Relaxed structures: CrMn2Ni

A uniaxial stress strained CrMn2Ni along [100]. Positive strain is tensile. The atoms and the rest of the lattice relaxed, so that the only stress is the imposed one.

CrMn2Ni (P4/mmm), spin-polarized, relaxed in r2SCAN (our DFT code) (doubtful):
{"group": "P4/mmm", "cell": {"a": 3.0, "c": 5.815}, "sites": [["Cr", "1a", 0, 0, 0], ["Mn", "2h", 0.5, 0.5, 0.2591], ["Ni", "1b", 0, 0, 0.5]]}

CrMn2Ni (P4/mmm), spin-polarized, relaxed in optPBE-vdW (VASP) (doubtful):
{"group": "P4/mmm", "cell": {"a": 2.956, "c": 5.509}, "sites": [["Cr", "1a", 0, 0, 0], ["Mn", "2h", 0.5, 0.5, 0.2482], ["Ni", "1b", 0, 0, 0.5]]}

CrMn2Ni (P4/mmm), -0.75% uniaxial strain along [100], spin-polarized, relaxed in r2SCAN (our DFT code) (doubtful):
{"group": "Pmmm", "cell": {"a": 2.977, "b": 3.013, "c": 5.823}, "sites": [["Cr", "1a", 0, 0, 0], ["Mn", "2t", 0.5, 0.5, 0.259], ["Ni", "1c", 0, 0, 0.5]]}

CrMn2Ni (P4/mmm), -0.75% uniaxial strain along [100], spin-polarized, relaxed in PBEsol (our DFT code) (doubtful):
{"group": "Pmmm", "cell": {"a": 2.87, "b": 2.907, "c": 5.428}, "sites": [["Cr", "1a", 0, 0, 0], ["Mn", "2t", 0.5, 0.5, 0.2468], ["Ni", "1c", 0, 0, 0.5]]}

CrMn2Ni (P4/mmm), -0.75% uniaxial strain along [100], spin-polarized, relaxed in optPBE-vdW (VASP) (doubtful):
{"group": "Pmmm", "cell": {"a": 2.933, "b": 2.97, "c": 5.515}, "sites": [["Cr", "1a", 0, 0, 0], ["Mn", "2t", 0.5, 0.5, 0.2481], ["Ni", "1c", 0, 0, 0.5]]}

CrMn2Ni (P4/mmm), +0.75% uniaxial strain along [100], spin-polarized, relaxed in r2SCAN (our DFT code) (doubtful):
{"group": "Pmmm", "cell": {"a": 2.986, "b": 3.022, "c": 5.809}, "sites": [["Cr", "1a", 0, 0, 0], ["Mn", "2t", 0.5, 0.5, 0.2591], ["Ni", "1c", 0, 0, 0.5]]}

CrMn2Ni (P4/mmm), +0.75% uniaxial strain along [100], spin-polarized, relaxed in PBEsol (our DFT code) (doubtful):
{"group": "Pmmm", "cell": {"a": 2.877, "b": 2.914, "c": 5.42}, "sites": [["Cr", "1a", 0, 0, 0], ["Mn", "2t", 0.5, 0.5, 0.247], ["Ni", "1c", 0, 0, 0.5]]}

CrMn2Ni (P4/mmm), +0.75% uniaxial strain along [100], spin-polarized, relaxed in optPBE-vdW (VASP) (doubtful):
{"group": "Pmmm", "cell": {"a": 2.943, "b": 2.978, "c": 5.504}, "sites": [["Cr", "1a", 0, 0, 0], ["Mn", "2t", 0.5, 0.5, 0.2484], ["Ni", "1c", 0, 0, 0.5]]}

CrMn2Ni (P4/mmm), +1.5% uniaxial strain along [100], spin-polarized, relaxed in r2SCAN (our DFT code) (doubtful):
{"group": "Pmmm", "cell": {"a": 2.974, "b": 3.045, "c": 5.804}, "sites": [["Cr", "1a", 0, 0, 0], ["Mn", "2t", 0.5, 0.5, 0.259], ["Ni", "1c", 0, 0, 0.5]]}

CrMn2Ni (P4/mmm), +1.5% uniaxial strain along [100], spin-polarized, relaxed in PBEsol (our DFT code) (doubtful):
{"group": "Pmmm", "cell": {"a": 2.864, "b": 2.935, "c": 5.414}, "sites": [["Cr", "1a", 0, 0, 0], ["Mn", "2t", 0.5, 0.5, 0.2472], ["Ni", "1c", 0, 0, 0.5]]}

CrMn2Ni (P4/mmm), +1.5% uniaxial strain along [100], spin-polarized, relaxed in optPBE-vdW (VASP) (doubtful):
{"group": "Pmmm", "cell": {"a": 2.93, "b": 3.0, "c": 5.498}, "sites": [["Cr", "1a", 0, 0, 0], ["Mn", "2t", 0.5, 0.5, 0.2485], ["Ni", "1c", 0, 0, 0.5]]}

CrMn2Ni (P4/mmm), +1.5% uniaxial strain along [100], other dimensions held, spin-polarized, relaxed in r2SCAN (our DFT code) (doubtful):
{"group": "Pmmm", "cell": {"a": 3.0, "b": 3.045, "c": 5.815}, "sites": [["Cr", "1a", 0, 0, 0], ["Mn", "2t", 0.5, 0.5, 0.2595], ["Ni", "1c", 0, 0, 0.5]]}

CrMn2Ni (P4/mmm), +1.5% uniaxial strain along [100], other dimensions held, spin-polarized, relaxed in PBEsol (our DFT code) (doubtful):
{"group": "Pmmm", "cell": {"a": 2.892, "b": 2.935, "c": 5.424}, "sites": [["Cr", "1a", 0, 0, 0], ["Mn", "2t", 0.5, 0.5, 0.2476], ["Ni", "1c", 0, 0, 0.5]]}

CrMn2Ni (P4/mmm), +1.5% uniaxial strain along [100], other dimensions held, spin-polarized, relaxed in optPBE-vdW (VASP) (doubtful):
{"group": "Pmmm", "cell": {"a": 2.956, "b": 3.0, "c": 5.51}, "sites": [["Cr", "1a", 0, 0, 0], ["Mn", "2t", 0.5, 0.5, 0.2489], ["Ni", "1c", 0, 0, 0.5]]}
